Relaxed structures: In2Ga3P5

The amount of Pb in In2Ga3P5 was varied, by putting it in place of one Ga atom (site 3 of 3) in cells of 30 and 20 atoms. In each cell the atoms and the lattice relaxed.

Pb substituting for Ga (site 3 of 3) in In2Ga3P5 (Cm), 11.1% Pb, spin-polarized, relaxed in PBE (VASP):
30
Lattice="-6.7271 -6.1107 -0.0068 -6.7271 6.1107 -0.0068 4.8837 0 -8.6575" pbc="T T T"
In -8.503 0 -8.654
P -1.004 0 -7.434
P -1.166 -4.056 -7.242
P -1.166 4.056 -7.242
Ga 1.317 0 -6.858
Ga -5.534 -2.068 -6.846
Ga -5.534 2.068 -6.846
P -5.1 0 -5.666
P -4.839 -4.077 -5.635
P -4.839 4.077 -5.635
Ga -2.437 -4.128 -5.201
Pb -2.438 0 -5.173
Ga -2.437 4.128 -5.201
P -8.565 0 -3.987
P -1.732 -2.26 -3.885
P -1.732 2.26 -3.885
Ga -6.088 -4.043 -3.568
Ga -6.088 4.043 -3.568
Ga -6.199 0 -3.549
P -5.58 -2.024 -2.351
P 1.089 0 -2.356
P -5.58 2.024 -2.351
In -9.868 0 -1.764
In -3.09 -2.056 -1.698
In -3.09 2.056 -1.698
P -9.277 -2.007 -0.284
P -2.466 0 -0.313
P -9.277 2.007 -0.284
In -6.718 -2.059 -0.036
In -6.718 2.059 -0.036

Pb substituting for Ga (site 3 of 3) in In2Ga3P5 (Cm), 16.7% Pb, relaxed in PBE (VASP):
20
Lattice="-6.779 2.0399 -0.003 0.0041 8.1732 0.0041 -1.8554 -2.0486 -8.6975" pbc="T T T"
P -7.82 2.045 -7.471
P -7.951 6.107 -7.281
Ga -5.521 2.065 -6.88
Ga -5.574 6.098 -6.898
P -5.123 -0.016 -5.706
P -4.891 4.091 -5.645
Pb -2.446 -0.004 -5.168
Ga -2.469 4.078 -5.244
P -1.739 2.268 -3.876
P -1.771 5.894 -3.865
Ga -6.134 4.126 -3.56
Ga -6.189 8.126 -3.571
P -5.666 2.024 -2.388
P -5.575 6.142 -2.337
In -3.16 2.071 -1.722
In -3.105 6.106 -1.675
P -2.522 4.071 -0.26
P -2.535 8.191 -0.296
In -6.752 6.153 -0.049
In -6.744 10.186 -0.03
